Relaxed structures: WMoS3Se

Sheets with different numbers of (001) layers were taken from layered WMoS3Se, stacked as in the bulk. Indices refer to the conventional cell of the ordered crystal (Pmc21). Each sheet stands free in vacuum, and its atoms and in-plane lattice relaxed.

WMoS3Se (Pmc21), relaxed in HSE06+D3 (VASP):
{"group": "Pmc2_1", "cell": {"a": 3.172, "b": 5.488, "c": 12.725}, "sites": [["Mo", "2b", 0.5, 0.1705, 0.2478], ["S", "2a", 0, 0.3338, 0.3687], ["S", "2a", 0, 0.334, 0.1261], ["S", "2b", 0.5, 0.1665, 0.628], ["Se", "2b", 0.5, 0.1653, 0.8816], ["W", "2a", 0, 0.3363, 0.7478]]}

WMoS3Se (Pmc21), relaxed in r2SCAN+D3(BJ)-ATM (our DFT code):
{"group": "Pmc2_1", "cell": {"a": 3.207, "b": 5.548, "c": 12.723}, "sites": [["Mo", "2b", 0.5, 0.171, 0.2478], ["S", "2a", 0, 0.3345, 0.3692], ["S", "2a", 0, 0.3346, 0.1255], ["S", "2b", 0.5, 0.1668, 0.6279], ["Se", "2b", 0.5, 0.1656, 0.8818], ["W", "2a", 0, 0.3365, 0.7478]]}

A sheet of WMoS3Se (Pmc21), 1 layer, relaxed in HSE06+D3 (VASP):
6
Lattice="5.4929 0 0 0 3.1746 0 0 0 16.3168" pbc="T T F"
Se 4.585 1.587 6.531
S 1.835 0 6.698
W 3.646 0 8.237
Mo 0.938 1.587 8.235
S 1.834 0 9.788
S 4.581 1.587 9.761

A sheet of WMoS3Se (Pmc21), 1 layer, relaxed in rVV10 (our DFT code):
6
Lattice="5.6193 0 0 0 3.2488 0 0 0 16.3168" pbc="T T F"
Se 4.689 1.624 6.497
S 1.88 0 6.673
W 3.728 0 8.24
Mo 0.962 1.624 8.237
S 1.877 0 9.819
S 4.685 1.624 9.785

A sheet of WMoS3Se (Pmc21), 1 layer, relaxed in r2SCAN+D3(BJ) (our DFT code):
6
Lattice="5.546 0 0 0 3.206 0 0 0 16.3168" pbc="T T F"
Se 4.627 1.603 6.529
S 1.856 0 6.693
W 3.68 0 8.237
Mo 0.948 1.603 8.235
S 1.854 0 9.795
S 4.623 1.603 9.761

A sheet of WMoS3Se (Pmc21), 1 layer, relaxed in r2SCAN+D3(BJ)-ATM (our DFT code):
6
Lattice="5.5474 0 0 0 3.2067 0 0 0 16.3168" pbc="T T F"
Se 4.628 1.603 6.53
S 1.856 0 6.694
W 3.681 0 8.237
Mo 0.949 1.603 8.235
S 1.855 0 9.794
S 4.624 1.603 9.761

A sheet of WMoS3Se (Pmc21), 2 layers, relaxed in HSE06+D3 (VASP):
12
Lattice="5.4901 0 0 0 3.1729 0 0 0 22.6496" pbc="T T F"
Se 4.584 1.586 6.503
S 1.834 0 6.671
W 3.645 0 8.208
Mo 0.938 1.586 8.208
S 4.577 1.586 9.733
S 1.836 0 9.759
Se 0.907 1.586 12.895
S 3.655 0 13.058
W 1.846 0 14.598
Mo 4.552 1.586 14.596
S 3.657 0 16.149
S 0.91 1.586 16.122

A sheet of WMoS3Se (Pmc21), 2 layers, relaxed in rVV10 (our DFT code):
12
Lattice="5.6212 0 0 0 3.2498 0 0 0 22.6496" pbc="T T F"
Se 4.692 1.625 6.488
S 1.881 0 6.664
W 3.73 0 8.23
Mo 0.962 1.625 8.228
S 1.881 0 9.809
S 4.684 1.625 9.777
Se 0.93 1.625 12.843
S 3.74 0 13.01
W 1.893 0 14.583
Mo 4.658 1.625 14.578
S 0.933 1.625 16.127
S 3.743 0 16.16

A sheet of WMoS3Se (Pmc21), 2 layers, relaxed in r2SCAN+D3(BJ) (our DFT code):
12
Lattice="5.5437 0 0 0 3.2045 0 0 0 22.6496" pbc="T T F"
Se 4.626 1.602 6.54
S 1.854 0 6.704
W 3.679 0 8.247
Mo 0.948 1.602 8.247
S 1.856 0 9.804
S 4.619 1.602 9.773
Se 0.919 1.602 12.856
S 3.689 0 13.012
W 1.866 0 14.56
Mo 4.595 1.602 14.556
S 3.691 0 16.116
S 0.922 1.602 16.083

A sheet of WMoS3Se (Pmc21), 2 layers, relaxed in r2SCAN+D3(BJ)-ATM (our DFT code):
12
Lattice="5.5478 0 0 0 3.2068 0 0 0 22.6496" pbc="T T F"
Se 4.629 1.603 6.511
S 1.856 0 6.676
W 3.682 0 8.218
Mo 0.948 1.603 8.218
S 4.622 1.603 9.743
S 1.857 0 9.775
Se 0.919 1.603 12.884
S 3.691 0 13.041
W 1.867 0 14.589
Mo 4.598 1.603 14.586
S 3.694 0 16.144
S 0.923 1.603 16.112

A sheet of WMoS3Se (Pmc21), 3 layers, relaxed in HSE06+D3 (VASP):
18
Lattice="5.4897 0 0 0 3.1725 0 0 0 28.9823" pbc="T T F"
Se 4.584 1.586 6.473
S 1.835 0 6.641
W 3.646 0 8.18
Mo 0.938 1.586 8.179
S 1.836 0 9.73
S 4.578 1.586 9.704
Se 0.905 1.586 12.867
S 3.654 0 13.031
W 1.844 0 14.57
Mo 4.551 1.586 14.569
S 3.654 0 16.119
S 0.911 1.586 16.094
Se 4.583 1.586 19.256
S 1.835 0 19.419
W 3.644 0 20.96
Mo 0.938 1.586 20.957
S 1.833 0 22.51
S 4.58 1.586 22.483

A sheet of WMoS3Se (Pmc21), 3 layers, relaxed in rVV10 (our DFT code):
18
Lattice="5.6219 0 0 0 3.2502 0 0 0 28.9823" pbc="T T F"
Se 4.693 1.625 6.484
S 1.881 0 6.66
W 3.731 0 8.226
Mo 0.963 1.625 8.224
S 1.882 0 9.805
S 4.685 1.625 9.773
Se 0.93 1.625 12.834
S 3.741 0 13.001
W 1.893 0 14.573
Mo 4.659 1.625 14.57
S 0.937 1.625 16.12
S 3.741 0 16.15
Se 4.69 1.625 19.18
S 1.88 0 19.347
W 3.727 0 20.92
Mo 0.962 1.625 20.915
S 1.877 0 22.497
S 4.687 1.625 22.463

A sheet of WMoS3Se (Pmc21), 3 layers, relaxed in r2SCAN+D3(BJ) (our DFT code):
18
Lattice="5.5422 0 0 0 3.2035 0 0 0 28.9823" pbc="T T F"
Se 4.624 1.602 6.556
S 1.854 0 6.72
W 3.678 0 8.264
Mo 0.947 1.602 8.263
S 1.855 0 9.82
S 4.617 1.602 9.79
Se 0.919 1.602 12.866
S 3.689 0 13.023
W 1.866 0 14.57
Mo 4.595 1.602 14.568
S 3.689 0 16.125
S 0.925 1.602 16.095
Se 4.622 1.602 19.172
S 1.853 0 19.327
W 3.675 0 20.876
Mo 0.947 1.602 20.873
S 1.851 0 22.433
S 4.619 1.602 22.4

A sheet of WMoS3Se (Pmc21), 3 layers, relaxed in r2SCAN+D3(BJ)-ATM (our DFT code):
18
Lattice="5.548 0 0 0 3.2069 0 0 0 28.9823" pbc="T T F"
Se 4.629 1.603 6.49
S 1.856 0 6.654
W 3.682 0 8.197
Mo 0.948 1.603 8.196
S 4.622 1.603 9.722
S 1.857 0 9.753
Se 0.92 1.603 12.866
S 3.693 0 13.024
W 1.868 0 14.57
Mo 4.6 1.603 14.568
S 3.693 0 16.125
S 0.926 1.603 16.095
Se 4.628 1.603 19.238
S 1.856 0 19.395
W 3.68 0 20.943
Mo 0.949 1.603 20.94
S 1.853 0 22.499
S 4.625 1.603 22.466
